V4MoMn5 (P4/mmm)

The starting structure is a calculated one from the Alexandria database (agm006121593).

Structure relaxed by r2SCAN in our DFT code. Also run on that structure: the hybrid HSE06 (our DFT code). Relaxed separately: PBEsol (our DFT code) and the machine-learned potential PET-OMat-S.

Computing times, on virtual CPUs of a shared AMD EPYC server
Method | k-points | One run
r2SCAN (our DFT code) | 11×11×2 | 40 s on 1 CPU
r2SCAN (VASP) | 11×11×2 | not given
PBEsol (our DFT code) | 11×11×2 | 22 s on 1 CPU
r2SCAN+rVV10 (our DFT code) | 11×11×2 | 33 s on 1 CPU
HSE06 (our DFT code) | 10×10×2 | 40 s on 4 CPUs
HISS (our DFT code) | 10×10×2 | 48 s on 4 CPUs
PET-OMat-S | n/a | under 1 s on 1 CPU
One run is the wall time to compute the 10-atom cell from scratch, at fixed geometry with those k-points, plus any analysis of its bands, orbitals and charges, which differs between methods.

The properties listed below are for a state with no moment on Mn. The formation energy's elemental references include antiferromagnetic fcc Mn. HSE06 tends to make a metal's bands too wide and its moments too large, so a GGA is often nearer to measurement. The density of states is a broadened average over interpolated bands, and can be 20% or more from the value at the Fermi level itself.

{"space_group": "P4/mmm (No. 123)", "abc_angstrom": [2.87, 2.87, 14.474], "angles": [90, 90, 90], "sites": [["V", "2g", 0, 0, 0.2054], ["V", "2g", 0, 0, 0.4019], ["Mn", "1d", 0.5, 0.5, 0.5], ["Mn", "2h", 0.5, 0.5, 0.1079], ["Mn", "2h", 0.5, 0.5, 0.303], ["Mo", "1a", 0, 0, 0]]}

At 0 K, PBEsol finds no imaginary vibration at the zone centre.

Property | r2SCAN | HSE06 | PBEsol | PET-OMat-S
Formation energy (eV/atom) | −0.064 | n/a | −0.244 | −0.231
Volume per atom (Å³) | 11.92 | n/a | 11.71 | 12.15
Bulk modulus (GPa) | n/a | n/a | 269 | 221
Density of states at E_F (states/eV per atom) | 0.44 | 0.31 | 0.51 | n/a
Shear modulus (GPa) | n/a | n/a | 118 | 107
Debye temperature from elasticity (K) | n/a | n/a | 558 | 533
Highest phonon at Γ (cm⁻¹) | n/a | n/a | 375 | 362

It has no band gap in r2SCAN, and the states at the Fermi level are mainly Mn d and V d. It has none in HSE06 or HISS either.